Relaxed structures: Cu2ZnSnS4

Biaxial strain was applied to Cu2ZnSnS4 in the (001) plane. Positive strain is tensile. The atoms and the rest of the lattice relaxed, so that the only stress is the imposed one.

Cu2ZnSnS4 (I-4), -1% biaxial strain in the (001) plane, relaxed in PBEsol (GPAW):
{"group": "I-4", "cell": {"a": 5.329, "c": 10.906}, "sites": [["Cu", "2a", 0, 0, 0], ["Cu", "2d", 0, 0.5, 0.75], ["S", "8g", 0.2326, 0.7595, 0.8703], ["Sn", "2b", 0, 0, 0.5], ["Zn", "2c", 0, 0.5, 0.25]]}

Cu2ZnSnS4 (I-4), +1% biaxial strain in the (001) plane, relaxed in PBEsol (GPAW):
{"group": "I-4", "cell": {"a": 5.436, "c": 10.629}, "sites": [["Cu", "2a", 0, 0, 0], ["Cu", "2d", 0, 0.5, 0.75], ["S", "8g", 0.2336, 0.759, 0.8701], ["Sn", "2b", 0, 0, 0.5], ["Zn", "2c", 0, 0.5, 0.25]]}

Cu2ZnSnS4 (I-4), +2% biaxial strain in the (001) plane, relaxed in PBEsol (GPAW):
{"group": "I-4", "cell": {"a": 5.49, "c": 10.489}, "sites": [["Cu", "2a", 0, 0, 0], ["Cu", "2d", 0, 0.5, 0.75], ["S", "8g", 0.2341, 0.7588, 0.87], ["Sn", "2b", 0, 0, 0.5], ["Zn", "2c", 0, 0.5, 0.25]]}

Cu2ZnSnS4 (I-4), +2% biaxial strain in the (001) plane, other dimensions held, relaxed in PBEsol (GPAW):
{"group": "I-4", "cell": {"a": 5.49, "c": 10.768}, "sites": [["Cu", "2a", 0, 0, 0], ["Cu", "2d", 0, 0.5, 0.75], ["S", "8g", 0.2343, 0.7584, 0.8704], ["Sn", "2b", 0, 0, 0.5], ["Zn", "2c", 0, 0.5, 0.25]]}
